Relaxed structures: Zn4S3Se

In Zn4S3Se, a fraction x of the Zn atoms was replaced by Cd. Every composition used one cell of 8 atoms with 4 of these sites, and the atoms and the lattice relaxed.

Zn4S3Se (Amm2), relaxed in PBE (our DFT code):
{"group": "Amm2", "cell": {"a": 3.9, "b": 7.803, "c": 11.031}, "sites": [["S", "2b", 0.5, 0, 0.6247], ["S", "4d", 0, 0.2491, 0.375], ["Se", "2b", 0.5, 0, 0.1255], ["Zn", "2a", 0, 0, 0.5006], ["Zn", "2a", 0, 0, 0.9928], ["Zn", "4e", 0.5, 0.2427, 0.7532]]}

Zn3CdS3Se (Amm2), relaxed in PBE+D3 (CP2K):
{"group": "Amm2", "cell": {"a": 3.927, "b": 7.927, "c": 11.193}, "sites": [["Cd", "2a", 0, 0, 0.9908], ["S", "2b", 0.5, 0, 0.6254], ["S", "4d", 0, 0.2356, 0.3688], ["Se", "2b", 0.5, 0, 0.1385], ["Zn", "2a", 0, 0, 0.5006], ["Zn", "4e", 0.5, 0.2403, 0.7535]]}

Zn2Cd2S3Se (Amm2), relaxed in PBE (our DFT code):
{"group": "Amm2", "cell": {"a": 4.034, "b": 8.12, "c": 11.623}, "sites": [["Cd", "2a", 0, 0, 0.5002], ["Cd", "2a", 0, 0, 0.993], ["S", "2b", 0.5, 0, 0.6375], ["S", "4d", 0, 0.2487, 0.3629], ["Se", "2b", 0.5, 0, 0.1379], ["Zn", "4e", 0.5, 0.2424, 0.7528]]}

Zn2Cd2S3Se (Amm2), relaxed in PBE+D3 (CP2K):
{"group": "Amm2", "cell": {"a": 4.001, "b": 8.043, "c": 11.543}, "sites": [["Cd", "2a", 0, 0, 0.4988], ["Cd", "2a", 0, 0, 0.9943], ["S", "2b", 0.5, 0, 0.637], ["S", "4d", 0, 0.2497, 0.3617], ["Se", "2b", 0.5, 0, 0.1392], ["Zn", "4e", 0.5, 0.2403, 0.7537]]}

ZnCd3S3Se (Amm2), relaxed in r2SCAN (our DFT code):
{"group": "Amm2", "cell": {"a": 4.117, "b": 8.211, "c": 11.675}, "sites": [["Cd", "2a", 0, 0, 0.4991], ["Cd", "4e", 0.5, 0.2459, 0.7533], ["S", "2b", 0.5, 0, 0.6239], ["S", "4d", 0, 0.2377, 0.8815], ["Se", "2b", 0.5, 0, 0.1135], ["Zn", "2a", 0, 0, 0.994]]}

ZnCd3S3Se (Amm2), relaxed in PBE+D3 (CP2K):
{"group": "Amm2", "cell": {"a": 4.128, "b": 8.225, "c": 11.697}, "sites": [["Cd", "2a", 0, 0, 0.4988], ["Cd", "4e", 0.5, 0.2462, 0.7532], ["S", "2b", 0.5, 0, 0.6236], ["S", "4d", 0, 0.2371, 0.8816], ["Se", "2b", 0.5, 0, 0.1136], ["Zn", "2a", 0, 0, 0.9944]]}

Cd4S3Se (Amm2), relaxed in PBE (our DFT code):
{"group": "Amm2", "cell": {"a": 4.237, "b": 8.479, "c": 11.987}, "sites": [["Cd", "2a", 0, 0, 0.5005], ["Cd", "2a", 0, 0, 0.9934], ["Cd", "4e", 0.5, 0.2432, 0.753], ["S", "2b", 0.5, 0, 0.6245], ["S", "4d", 0, 0.2486, 0.375], ["Se", "2b", 0.5, 0, 0.1258]]}

Cd4S3Se (Amm2), relaxed in PBE+D3 (CP2K):
{"group": "Amm2", "cell": {"a": 4.21, "b": 8.425, "c": 11.91}, "sites": [["Cd", "2a", 0, 0, 0.5005], ["Cd", "2a", 0, 0, 0.9935], ["Cd", "4e", 0.5, 0.2433, 0.7529], ["S", "2b", 0.5, 0, 0.6244], ["S", "4d", 0, 0.2484, 0.375], ["Se", "2b", 0.5, 0, 0.1259]]}
